Relaxed structures: In2GaAlO6

Biaxial strain was applied to In2GaAlO6 in the (0001) plane. Positive strain is tensile. The atoms and the rest of the lattice relaxed, so that the only stress is the imposed one.

In2GaAlO6 (P-6m2), -0.5% biaxial strain in the (0001) plane, relaxed in PBE (VASP):
{"group": "P-6m2", "cell": {"a": 3.312, "c": 12.177}, "sites": [["Al", "1a", 0, 0, 0], ["Ga", "1d", "1/3", "2/3", 0.5], ["In", "2i", "2/3", "1/3", 0.2454], ["O", "1e", "2/3", "1/3", 0], ["O", "1f", "2/3", "1/3", 0.5], ["O", "2g", 0, 0, 0.1554], ["O", "2h", "1/3", "2/3", 0.3352]]}

In2GaAlO6 (P-6m2), +0.5% biaxial strain in the (0001) plane, relaxed in PBE (VASP):
{"group": "P-6m2", "cell": {"a": 3.346, "c": 12.068}, "sites": [["Al", "1a", 0, 0, 0], ["Ga", "1d", "1/3", "2/3", 0.5], ["In", "2i", "2/3", "1/3", 0.2454], ["O", "1e", "2/3", "1/3", 0], ["O", "1f", "2/3", "1/3", 0.5], ["O", "2g", 0, 0, 0.1561], ["O", "2h", "1/3", "2/3", 0.3345]]}

In2GaAlO6 (P-6m2), +1% biaxial strain in the (0001) plane, relaxed in PBE (VASP):
{"group": "P-6m2", "cell": {"a": 3.362, "c": 12.013}, "sites": [["Al", "1a", 0, 0, 0], ["Ga", "1d", "1/3", "2/3", 0.5], ["In", "2i", "2/3", "1/3", 0.2454], ["O", "1e", "2/3", "1/3", 0], ["O", "1f", "2/3", "1/3", 0.5], ["O", "2g", 0, 0, 0.1564], ["O", "2h", "1/3", "2/3", 0.3342]]}

In2GaAlO6 (P-6m2), +1% biaxial strain in the (0001) plane, other dimensions held, relaxed in PBE (VASP):
{"group": "P-6m2", "cell": {"a": 3.362, "c": 12.123}, "sites": [["Al", "1a", 0, 0, 0], ["Ga", "1d", "1/3", "2/3", 0.5], ["In", "2i", "2/3", "1/3", 0.2453], ["O", "1e", "2/3", "1/3", 0], ["O", "1f", "2/3", "1/3", 0.5], ["O", "2g", 0, 0, 0.1561], ["O", "2h", "1/3", "2/3", 0.3344]]}
